Computed properties of Co5NiPt3 (P31m)

This crystal was modelled from Ni2Cu (P-3m1) by replacing Cu by Li, then replacing Li by Pt, then replacing 83.3% of the Ni by Co in an ordered pattern.

Structure relaxed by r2SCAN in a DFT program. Relaxed separately: the hybrid HSE06, PBEsol and the machine-learned potential PET-OMat-S.

Computing times, on virtual CPUs of a shared AMD EPYC server
Method | k-points | One run
r2SCAN | 8×8×5 | 3.3 min on 1 CPU
PBEsol | 8×8×5 | 1.7 min on 1 CPU
r2SCAN+rVV10 | 8×8×5 | 1.9 min on 1 CPU
HSE06 | 8×8×5 | 1.8 min on 16 CPUs
PET-OMat-S | n/a | under 1 s on 1 CPU
PBEsol+DMFT (w2dynamics) | 8×8×6 | not given
One run is the wall time to compute the 9-atom cell from scratch, at fixed geometry with those k-points, plus any analysis of its bands, orbitals and charges, which differs between methods. DMFT's k-points and times are for primitive cells, which can have fewer atoms, and one run covers its bands and all the iterations of its loop.

r2SCAN tends to overstate a metal's moments. HSE06 tends to make a metal's bands too wide and its moments too large, so a GGA is often nearer to measurement. The density of states is a broadened average over interpolated bands, and can be 20% or more from the value at the Fermi level itself. Bulk Co5NiPt3 was computed with parallel spins. At its relaxed geometry under PBEsol, the lower of two antiparallel starts ends about 25 meV per magnetic atom higher, and no other order was tried.

The crystal is trigonal, P31m (No. 157), with a = 4.570 Å, c = 6.257 Å. Its sites are Co 3c (0, 0.3338, 0.350), 2b (1/3, 2/3, 0.646); Ni 1a (0, 0, 0.655); Pt 3c (0, 0.6661, 0.000).

Property | r2SCAN | HSE06 | PBEsol | PET-OMat-S
Formation energy (eV/atom) | −0.022 | −0.263 | 0.014 | −0.007
Spin moment per atom (μB) | 1.22 | 1.32 | 1.14 | n/a
Volume per atom (Å³) | 12.57 | 13.48 | 12.32 | 12.78
Bulk modulus (GPa) | n/a | n/a | 250 | 209
Density of states within 0.4 eV of E_F (states/eV per atom) | 0.87 | 0.34 | 1.01 | n/a
Shear modulus (GPa) | n/a | n/a | 118 | 99

It has no band gap in r2SCAN, and the states at the Fermi level are mainly Co d. It has none in HSE06 either. The force field EAM disagrees on the shear modulus, giving 58 GPa. Dynamical mean-field theory (PBEsol+DMFT in w2dynamics; U = 7.3 eV and J = 0.88 eV on Co d; U = 8.5 eV and J = 0.93 eV on Ni d) describes the paramagnet at 600 K. Such results depend on U and J. The paramagnet is a metal whose quasiparticles are damped, so its mass enhancement is rough. It has a mass enhancement of 2.8 and unscreened d moments of up to 1.2 μB.

At 0 K, r2SCAN finds it unstable, with imaginary vibration at the zone centre (down to 139i cm⁻¹), though PBEsol finds no imaginary vibration at the zone centre. Its r2SCAN energy of mixing from Ni2Pt and Co2Pt in the P-3m1 structure is −7 meV/atom.